Relaxed structures: Hf3ZrPd2

In Hf3ZrPd2, every Zr atom was replaced by Ti, Nb or Ta. Each began in the structure of Hf3ZrPd2, and the atoms and the lattice relaxed within its symmetry.

Hf3ZrPd2 (P4mm), relaxed in r2SCAN+rVV10 (our DFT code):
{"group": "P4mm", "cell": {"a": 3.273, "c": 10.773}, "sites": [["Hf", "1a", 0, 0, 0.0006], ["Hf", "1a", 0, 0, 0.3133], ["Hf", "1b", 0.5, 0.5, 0.496], ["Pd", "1a", 0, 0, 0.6499], ["Pd", "1b", 0.5, 0.5, 0.1554], ["Zr", "1b", 0.5, 0.5, 0.8142]]}

Hf3ZrPd2 (P4mm), relaxed in mBEEF (VASP):
{"group": "P4mm", "cell": {"a": 3.254, "c": 10.772}, "sites": [["Hf", "1a", 0, 0, 0.002], ["Hf", "1a", 0, 0, 0.3139], ["Hf", "1b", 0.5, 0.5, 0.4954], ["Pd", "1a", 0, 0, 0.6473], ["Pd", "1b", 0.5, 0.5, 0.1558], ["Zr", "1b", 0.5, 0.5, 0.8149]]}

Hf3TiPd2 (P4mm), relaxed in r2SCAN+rVV10 (our DFT code):
{"group": "P4mm", "cell": {"a": 3.217, "c": 10.577}, "sites": [["Hf", "1a", 0, 0, 0.3126], ["Hf", "1a", 0, 0, 0.9853], ["Hf", "1b", 0.5, 0.5, 0.5032], ["Pd", "1a", 0, 0, 0.6681], ["Pd", "1b", 0.5, 0.5, 0.1471], ["Ti", "1b", 0.5, 0.5, 0.8131]]}

Hf3TiPd2 (P4mm), relaxed in mBEEF (VASP):
{"group": "P4mm", "cell": {"a": 3.2, "c": 10.562}, "sites": [["Hf", "1a", 0, 0, 0.3131], ["Hf", "1a", 0, 0, 0.9865], ["Hf", "1b", 0.5, 0.5, 0.5023], ["Pd", "1a", 0, 0, 0.6661], ["Pd", "1b", 0.5, 0.5, 0.1481], ["Ti", "1b", 0.5, 0.5, 0.8133]]}

Hf3NbPd2 (P4mm), relaxed in PBEsol (our DFT code):
{"group": "P4mm", "cell": {"a": 3.2, "c": 10.789}, "sites": [["Hf", "1a", 0, 0, 0.3113], ["Hf", "1a", 0, 0, 0.9901], ["Hf", "1b", 0.5, 0.5, 0.5006], ["Nb", "1b", 0.5, 0.5, 0.8146], ["Pd", "1a", 0, 0, 0.6674], ["Pd", "1b", 0.5, 0.5, 0.1454]]}

Hf3NbPd2 (P4mm), relaxed in r2SCAN+rVV10 (our DFT code):
{"group": "P4mm", "cell": {"a": 3.188, "c": 11.006}, "sites": [["Hf", "1a", 0, 0, 0.312], ["Hf", "1a", 0, 0, 0.9906], ["Hf", "1b", 0.5, 0.5, 0.5007], ["Nb", "1b", 0.5, 0.5, 0.8154], ["Pd", "1a", 0, 0, 0.6657], ["Pd", "1b", 0.5, 0.5, 0.1449]]}

Hf3NbPd2 (P4mm), relaxed in mBEEF (VASP):
{"group": "P4mm", "cell": {"a": 3.185, "c": 10.862}, "sites": [["Hf", "1a", 0, 0, 0.3119], ["Hf", "1a", 0, 0, 0.9908], ["Hf", "1b", 0.5, 0.5, 0.5001], ["Nb", "1b", 0.5, 0.5, 0.8158], ["Pd", "1a", 0, 0, 0.6662], ["Pd", "1b", 0.5, 0.5, 0.1444]]}

Hf3TaPd2 (P4mm), relaxed in PBEsol (our DFT code):
{"group": "P4mm", "cell": {"a": 3.145, "c": 11.179}, "sites": [["Hf", "1a", 0, 0, 0.3107], ["Hf", "1a", 0, 0, 0.9878], ["Hf", "1b", 0.5, 0.5, 0.4977], ["Pd", "1a", 0, 0, 0.6727], ["Pd", "1b", 0.5, 0.5, 0.1462], ["Ta", "1b", 0.5, 0.5, 0.8141]]}

Hf3TaPd2 (P4mm), relaxed in r2SCAN+rVV10 (our DFT code):
{"group": "P4mm", "cell": {"a": 3.154, "c": 11.224}, "sites": [["Hf", "1a", 0, 0, 0.3107], ["Hf", "1a", 0, 0, 0.988], ["Hf", "1b", 0.5, 0.5, 0.4982], ["Pd", "1a", 0, 0, 0.6722], ["Pd", "1b", 0.5, 0.5, 0.1457], ["Ta", "1b", 0.5, 0.5, 0.8145]]}

Hf3TaPd2 (P4mm), relaxed in mBEEF (VASP):
{"group": "P4mm", "cell": {"a": 3.132, "c": 11.198}, "sites": [["Hf", "1a", 0, 0, 0.311], ["Hf", "1a", 0, 0, 0.987], ["Hf", "1b", 0.5, 0.5, 0.4968], ["Pd", "1a", 0, 0, 0.6741], ["Pd", "1b", 0.5, 0.5, 0.1459], ["Ta", "1b", 0.5, 0.5, 0.8146]]}

Hf3TaPd2 (P4mm), held on the lattice of Hf3ZrPd2, relaxed in r2SCAN (our DFT code):
{"group": "P4mm", "cell": {"a": 3.28, "c": 10.86}, "sites": [["Hf", "1a", 0, 0, 0.3089], ["Hf", "1a", 0, 0, 0.9881], ["Hf", "1b", 0.5, 0.5, 0.4988], ["Pd", "1a", 0, 0, 0.6746], ["Pd", "1b", 0.5, 0.5, 0.1444], ["Ta", "1b", 0.5, 0.5, 0.8145]]}

Hf3TaPd2 (P4mm), held on the lattice of Hf3ZrPd2, relaxed in PBEsol (our DFT code):
{"group": "P4mm", "cell": {"a": 3.27, "c": 10.639}, "sites": [["Hf", "1a", 0, 0, 0.3097], ["Hf", "1a", 0, 0, 0.9887], ["Hf", "1b", 0.5, 0.5, 0.4993], ["Pd", "1a", 0, 0, 0.6722], ["Pd", "1b", 0.5, 0.5, 0.1455], ["Ta", "1b", 0.5, 0.5, 0.8139]]}

Hf3TaPd2 (P4mm), held on the lattice of Hf3ZrPd2, relaxed in r2SCAN+rVV10 (our DFT code):
{"group": "P4mm", "cell": {"a": 3.273, "c": 10.774}, "sites": [["Hf", "1a", 0, 0, 0.3094], ["Hf", "1a", 0, 0, 0.9886], ["Hf", "1b", 0.5, 0.5, 0.4993], ["Pd", "1a", 0, 0, 0.673], ["Pd", "1b", 0.5, 0.5, 0.1447], ["Ta", "1b", 0.5, 0.5, 0.8143]]}

Hf3TaPd2 (P4mm), held on the lattice of Hf3ZrPd2, relaxed in mBEEF (VASP):
{"group": "P4mm", "cell": {"a": 3.254, "c": 10.772}, "sites": [["Hf", "1a", 0, 0, 0.3088], ["Hf", "1a", 0, 0, 0.9876], ["Hf", "1b", 0.5, 0.5, 0.4979], ["Pd", "1a", 0, 0, 0.6757], ["Pd", "1b", 0.5, 0.5, 0.1442], ["Ta", "1b", 0.5, 0.5, 0.8151]]}
